Relaxed structures: NaO4I

In NaO4I, every Na atom was replaced by Li, K or Rb. Each began in the structure of NaO4I, and the atoms and the lattice relaxed within its symmetry.

NaO4I (I41/a), relaxed in PBE (VASP):
{"group": "I4_1/a", "origin": 2, "cell": {"a": 5.433, "c": 12.209}, "sites": [["I", "4b", 0, 0.25, 0.625], ["Na", "4a", 0, 0.25, 0.125], ["O", "16f", 0.1487, 0.4854, 0.7052]]}

LiO4I (I41/a), relaxed in PBE (VASP) (doubtful):
{"group": "I4_1/a", "origin": 2, "cell": {"a": 4.711, "c": 16.16}, "sites": [["I", "4a", 0, 0.25, 0.125], ["Li", "4b", 0, 0.25, 0.625], ["O", "16f", 0.2192, 0.4863, 0.1848]]}

KO4I (I41/a), relaxed in PBE (VASP):
{"group": "I4_1/a", "origin": 2, "cell": {"a": 5.864, "c": 12.972}, "sites": [["I", "4a", 0, 0.25, 0.125], ["K", "4b", 0, 0.25, 0.625], ["O", "16f", 0.1278, 0.4699, 0.2025]]}

RbO4I (I41/a), relaxed in PBE (VASP):
{"group": "I4_1/a", "origin": 2, "cell": {"a": 6.06, "c": 13.453}, "sites": [["I", "4a", 0, 0.25, 0.125], ["O", "16f", 0.1191, 0.4644, 0.2003], ["Rb", "4b", 0, 0.25, 0.625]]}
